Hg4SSe3 (Pmm2)

The starting structure is that of HgSe (F-43m), with 1/4 of the Se replaced by S in one ordered arrangement.

r2SCAN: meta-GGA DFT (our DFT code), gave the structure
HSE06: hybrid DFT (our DFT code), relaxed for itself
PBEsol: plane-wave DFT (our DFT code), relaxed for itself
PET-OMat-S+D3(BJ): machine-learned potential, relaxed for itself

Computing times, on virtual CPUs of a shared AMD EPYC server
Method | k-points | One run
r2SCAN (our DFT code) | 6×3×4 | 57 s on 1 CPU
r2SCAN (VASP) | 6×3×4 | not given
PBEsol (our DFT code) | 6×3×4 | 44 s on 1 CPU
r2SCAN+rVV10 (our DFT code) | 6×3×4 | 46 s on 2 CPUs
TASK (VASP) | 6×3×4 | not given
HSE06 (our DFT code) | 4×2×3 | 1.8 min on 1 CPU
PET-OMat-S+D3(BJ) | n/a | under 1 s on 1 CPU
One run is the wall time to compute the 8-atom cell from scratch, at fixed geometry with those k-points, plus any analysis of its bands, orbitals and charges, which differs between methods. Semilocal runs correct the energies, forces and stresses of HSE06 (our DFT code) for a coarse k-mesh, and a single run's time leaves them out.

The formation energy's elemental references include the S8 molecule.

data_Hg4SSe3
_symmetry_space_group_name_H-M 'Pmm2'
_symmetry_Int_Tables_number 25
_cell_length_a 4.324
_cell_length_b 8.66
_cell_length_c 6.118
_cell_angle_alpha 90
_cell_angle_beta 90
_cell_angle_gamma 90
loop_
_atom_site_label
_atom_site_fract_x
_atom_site_fract_y
_atom_site_fract_z
S1 0 0.5 0.7502
Se1 0.5 0.2557 0.2503
Se2 0 0 0.7501
Hg1 0 0.2567 0.9938
Hg2 0.5 0 0.4919
Hg3 0.5 0.5 0.5196

Property | r2SCAN | HSE06 | PBEsol | PET-OMat-S+D3(BJ)
Formation energy (eV/atom) | −0.245 | −0.295 | −0.203 | −0.160
Volume per atom (Å³) | 28.64 | 28.57 | 27.93 | 28.58
Bulk modulus (GPa) | n/a | n/a | 53 | 49
Shear modulus (GPa) | n/a | n/a | 14 | 14
Debye temperature from elasticity (K) | n/a | n/a | 149 | 148
Highest TO phonon at Γ (cm⁻¹) | n/a | n/a | 243 | 238

It has no band gap in r2SCAN. It has none in HSE06 either. The force field Stillinger-Weber disagrees on the highest TO phonon at Γ, giving 334 cm⁻¹.

At 0 K, PBEsol finds no imaginary vibration at the zone centre.